Relaxed structures: BeSnAs2

Films of BeSnAs2 with (11-20) faces were cut to different thicknesses. Each has the bulk's composition, and bare surfaces. Indices refer to the conventional cell of the ordered crystal (R3m). The in-plane lattice was held at the bulk's, and all atoms relaxed.

The (11-20) surface of BeSnAs2 (R3m), 4.0 Å film, relaxed in PBE (GPAW):
8
Lattice="6.9926 -0.0007 0 -2.2936 6.5473 0 0 0 15.003" pbc="T T F"
As 0.81 6.505 6.249
As -1.116 3.566 6.371
Sn 3.771 2.331 7.163
Be -1.032 5.603 7.283
Be 0.115 2.329 7.72
Sn 2.624 5.604 7.84
As 0.031 0.292 8.632
As 1.957 3.231 8.754

The (11-20) surface of BeSnAs2 (R3m), 6.0 Å film, relaxed in PBE (GPAW):
12
Lattice="6.9926 -0.0007 0 -2.2936 6.5473 0 0 0 17.0059" pbc="T T F"
As 1.026 6.36 6.196
As -0.948 3.452 6.4
Sn 3.745 2.347 6.738
Be -0.982 5.627 7.047
As 0.1 0.248 8.503
Be -0.387 2.554 8.503
As 1.897 3.216 8.503
Sn 2.302 5.876 8.503
Be -0.982 5.627 9.959
Sn 3.745 2.347 10.268
As -0.948 3.452 10.606
As 1.026 6.36 10.81

The (11-20) surface of BeSnAs2 (R3m), 8.0 Å film, relaxed in PBE (GPAW):
16
Lattice="6.9926 -0.0007 0 -2.2936 6.5473 0 0 0 19.0089" pbc="T T F"
As 0.986 6.38 6.171
As -0.902 3.442 6.43
Sn 3.818 2.333 6.784
Be -0.975 5.6 7.1
Sn 2.374 5.819 8.359
Be -0.252 2.487 8.494
As 1.988 3.198 8.49
As 0.124 0.202 8.568
As -1.023 3.476 10.441
Be -1.399 5.761 10.515
As 0.841 6.472 10.519
Sn 3.521 2.545 10.65
Be 0.172 2.326 11.909
Sn 2.671 5.606 12.225
As 0.245 0.168 12.579
As 2.133 3.106 12.838
